Au4Ga (I-42m)

Au4Ga was derived from Au4Si (I-42m) by replacing Si by Ga.

Method
The geometry is from r2SCAN (VASP, 500 eV cutoff) under symmetry constraints. Values from PBEsol (VASP) and the machine-learned potential PET-OMat-S follow a separate relaxation.

Computing times, on virtual CPUs of a shared Intel Xeon server
Method | k-points | One run
r2SCAN (VASP) | 10×10×10 | not given
r2SCAN (GPAW) | 10×10×10 | 2 min on 8 CPUs
PBEsol (VASP) | 10×10×10 | not given
v2-sregTM (VASP) | 10×10×10 | not given
HSE06 (VASP) | 8×8×8 | not given
PET-OMat-S | n/a | under 1 s on 1 CPU
One run is the wall time to compute the 5-atom cell from scratch, at fixed geometry with those k-points, plus any analysis of its bands, orbitals and charges, which differs between methods. HSE06 (VASP) takes its exact exchange from every second k-point along each axis.

A machine-learned potential finds that this structure, once disturbed, distorts and gains at least 53 meV per atom. The density of states is a broadened average over interpolated bands, and can be 20% or more from the value at the Fermi level itself.

Structure
The crystal is tetragonal (I-42m). Its primitive cell in POSCAR format:
Au4Ga
1.0
-2.9293 2.9293 2.753
2.9293 -2.9293 2.753
2.9293 2.9293 -2.753
Ga Au
1 4
Direct
0 0 0
0.5575 0.1513 0
0.8487 0.8487 0.4062
0.1513 0.5575 0
0.4425 0.4425 0.5938

Stability
At 0 K, PET-OMat-S finds almost no stiffness against one strain.

Properties
Property | r2SCAN | PBEsol | PET-OMat-S
Formation energy (eV/atom) | −0.006 | 0.024 | −0.037
Volume per atom (Å³) | 18.90 | 18.25 | 19.29
Density of states at E_F (states/eV per atom) | 0.36 | 0.39 | n/a

It has no band gap in r2SCAN, and the states at the Fermi level are mainly Au d, Au p and Au s. It has none in HSE06 either.